Computed properties of AgFeP (P-62m)

AgFeP was modelled from CuCoP (P-62m; itself made from Ni2P by substitution) by replacing Co by Fe, then replacing Cu by Ag.

VASP relaxed the cell in PBE, with PBE PAW potentials (P, Fe, Ag), a 500 eV cutoff, Gaussian smearing of 0.1 eV. A copy was also relaxed with the machine-learned potential PET-OMat-S.

Computing times, on virtual CPUs of a shared server
Method | k-points | One run
PBE (VASP) | 6×6×10 | 2.5 min on 4 CPUs
PET-OMat-S | n/a | 1.1 s on 1 CPU
One run is the wall time to compute the 9-atom cell from scratch, at fixed geometry with those k-points, plus any analysis of its bands, orbitals and charges, which differs between methods.

A machine-learned potential finds that this structure, once disturbed, distorts and gains at least 257 meV per atom. The density of states is a broadened average over interpolated bands, and can be 20% or more from the value at the Fermi level itself. The formation energy's elemental references include orthorhombic P. The spins were started parallel, and another order may lie lower.

data_AgFeP
_symmetry_space_group_name_H-M 'P-62m'
_symmetry_Int_Tables_number 189
_cell_length_a 6.691
_cell_length_b 6.691
_cell_length_c 3.479
_cell_angle_alpha 90
_cell_angle_beta 90
_cell_angle_gamma 120
loop_
_atom_site_label
_atom_site_fract_x
_atom_site_fract_y
_atom_site_fract_z
P1 0.3333 0.6667 0
P2 0 0 0.5
Fe1 0 0.6224 0.5
Ag1 0 0.2802 0

Formation energy (eV/atom): PBE gives 0.351, PET-OMat-S gives 0.338
Spin moment per atom (μB): PBE gives 0.89
Volume per atom (Å³): PBE gives 14.99, PET-OMat-S gives 14.96
Density of states at E_F (states/eV per atom): PBE gives 0.92

It has no band gap in PBE, and the states at the Fermi level are mainly Fe d.

At 0 K, PET-OMat-S finds it unstable against strain. In PBE it is unstable against its elements.